HfScB4 (P6/mmm)

This crystal was derived from HfZrB4 (P6/mmm) by replacing Zr by Sc.

Structure relaxed by r2SCAN in our DFT code. Relaxed separately: the hybrid HSE06 (our DFT code).

Computing times, on virtual CPUs of a shared AMD EPYC server
Method | k-points | One run
r2SCAN (our DFT code) | 13×13×5 | 26 s on 1 CPU
mBEEF (VASP) | 13×13×5 | not given
revTPSS (VASP) | 13×13×5 | not given
HSE06 (our DFT code) | 11×11×4 | 39 s on 2 CPUs
One run is the wall time to compute the 6-atom cell from scratch, at fixed geometry with those k-points, plus any analysis of its bands, orbitals and charges, which differs between methods.

The plasma energy is the unscreened one, from the bands' slopes on the Fermi surface, which was sampled on a fine grid of its own, and not on the k-mesh. It is not the plasmon's energy, which is shifted by transitions between bands. Among metals that have been measured, Drude fits to optical data mostly come within 10% of such values for simple and noble metals. They are up to about 40% lower for transition metals and their compounds, and lower still for strongly correlated ones. The mean over directions is a root mean square. Spin-orbit coupling can matter with Hf: in tests on metals with 5d elements, it lowered the plasma energy by 5% typically and 17% at most. The resistivity is only the part that phonons cause in a perfect, ordered crystal, by the Boltzmann equation with harmonic phonons and no thermal expansion. ABINIT's is scaled to our DFT code's PBEsol plasma energy. In tests, half of 74 compounds measured 1.1 to 2 times r2SCAN's value, or 1.2 to 2.1 times PBEsol's, in part from their defects. A quarter measured more, carbides often several times as much, and a few about a third less than was computed. Spin-orbit coupling is left out, and can matter with Hf: in tests with Ta, W, Re, Ir and Pt, leaving it out put the resistivity 4 to 36% low. The mean over directions is the inverse of the mean conductivity, and is near a polycrystal's value. HSE06 tends to make a metal's bands too wide and its moments too large, so a GGA is often nearer to measurement.

The crystal is hexagonal, P6/mmm (No. 191), with a = 3.137 Å, c = 7.016 Å. Its sites are B 4h (1/3, 2/3, 0.248); Sc 1b (0, 0, 1/2); Hf 1a (0, 0, 0).

Formation energy (eV/atom): r2SCAN gives −1.006, HSE06 gives −1.007
Volume per atom (Å³): r2SCAN gives 9.96, HSE06 gives 9.91
Resistivity from phonons at 300 K (mean over directions), in μΩ cm: r2SCAN gives 7.46
Drude plasma energy (mean over directions), in eV: r2SCAN gives 5.53

It has no band gap in r2SCAN, and the states at the Fermi level are mainly Sc d, Hf d and B p. It has none in HSE06 either.

At 0 K, r2SCAN finds no imaginary vibration in a supercell of 300 atoms.